BaCa3F4Cl4 (I4mm)

BaCa3F4Cl4 was built from SrFCl (P4/nmm) by replacing Sr by Ca, then replacing 25% of the Ca by Ba in an ordered pattern.

Our DFT code relaxed the cell in PBE, with our DFT code's soft PAW datasets, plane waves to 420 eV, Gaussian smearing of 0.02 eV. That geometry also served for the hybrid PBE0@PBE (GPAW). A copy was also relaxed with the machine-learned potential PET-MAD-S 1.6.

Computing times, on virtual CPUs of a shared Intel Xeon (Granite Rapids) server
Method | k-points | One run
PBE (our DFT code) | 5×5×5 | 23 s on 1 CPU
r2SCAN (our DFT code) | 5×5×5 | 39 s on 1 CPU
PBE0@PBE (GPAW) | 3×3×3 | not given
PET-MAD-S 1.6 | n/a | under 1 s on 1 CPU
One run is the wall time to compute the 12-atom cell from scratch, at fixed geometry with those k-points, plus any analysis of its bands, orbitals and charges, which differs between methods.

data_BaCa3F4Cl4
_symmetry_space_group_name_H-M 'I4mm'
_symmetry_Int_Tables_number 107
_cell_length_a 5.753
_cell_length_b 5.753
_cell_length_c 14.18
_cell_angle_alpha 90
_cell_angle_beta 90
_cell_angle_gamma 90
loop_
_atom_site_label
_atom_site_fract_x
_atom_site_fract_y
_atom_site_fract_z
F1 0.2395 0.2395 0.255
Cl1 0 0.5 0.067
Cl2 0 0 0.4218
Cl3 0 0 0.9217
Ba1 0 0 0.6419
Ca1 0 0 0.1666
Ca2 0 0.5 0.347

At 0 K, PBE finds no imaginary vibration at the zone centre. Its PBE energy of mixing from CaFCl and BaFCl in the P4/nmm structure is +36 meV/atom.

Property | Method and value
Band gap (eV) | PBE gives 5.57, PBE0@PBE gives 7.86
Formation energy (eV/atom) | PBE gives −3.172, PET-MAD-S 1.6 gives −3.525
Volume per atom (Å³) | PBE gives 19.56, PET-MAD-S 1.6 gives 18.99
Mean static permittivity | PBE gives 19.5
Bulk modulus (GPa) | PBE gives 41, PET-MAD-S 1.6 gives 48
Harmonic-mean electron mass (m_e) | PBE gives 0.690

In PBE the gap is direct in this ordered cell; the valence edge is mainly Cl p and F p; the conduction edge is mainly Ca d. r2SCAN in our DFT code disagrees on the mean static permittivity, giving 13.0.